Relaxed structures: CaCN2

Hydrostatic pressure was applied to CaCN2. The atoms and the lattice relaxed at each pressure.

CaCN2 (R-3m), relaxed in r2SCAN (VASP):
{"group": "R-3m", "cell": {"a": 3.689, "c": 14.83}, "sites": [["C", "3b", 0, 0, 0.5], ["Ca", "3a", 0, 0, 0], ["N", "6c", 0, 0, 0.4171]]}

CaCN2 (R-3m), at 5 GPa, relaxed in r2SCAN (VASP):
{"group": "R-3m", "cell": {"a": 3.584, "c": 14.763}, "sites": [["C", "3b", 0, 0, 0.5], ["Ca", "3a", 0, 0, 0], ["N", "6c", 0, 0, 0.417]]}

CaCN2 (R-3m), at 5 GPa, relaxed in PBEsol (Quantum ESPRESSO):
{"group": "R-3m", "cell": {"a": 3.547, "c": 14.718}, "sites": [["C", "3b", 0, 0, 0.5], ["Ca", "3a", 0, 0, 0], ["N", "6c", 0, 0, 0.4164]]}

CaCN2 (R-3m), at 10 GPa, relaxed in r2SCAN (VASP):
{"group": "R-3m", "cell": {"a": 3.498, "c": 14.734}, "sites": [["C", "3b", 0, 0, 0.5], ["Ca", "3a", 0, 0, 0], ["N", "6c", 0, 0, 0.4171]]}

CaCN2 (R-3m), at 10 GPa, relaxed in PBEsol (Quantum ESPRESSO):
{"group": "R-3m", "cell": {"a": 3.462, "c": 14.691}, "sites": [["C", "3b", 0, 0, 0.5], ["Ca", "3a", 0, 0, 0], ["N", "6c", 0, 0, 0.4166]]}

CaCN2 (R-3m), at 20 GPa, relaxed in r2SCAN (VASP):
{"group": "R-3m", "cell": {"a": 3.361, "c": 14.733}, "sites": [["C", "3b", 0, 0, 0.5], ["Ca", "3a", 0, 0, 0], ["N", "6c", 0, 0, 0.4176]]}

CaCN2 (R-3m), at 20 GPa, relaxed in PBEsol (Quantum ESPRESSO):
{"group": "R-3m", "cell": {"a": 3.325, "c": 14.695}, "sites": [["C", "3b", 0, 0, 0.5], ["Ca", "3a", 0, 0, 0], ["N", "6c", 0, 0, 0.4171]]}
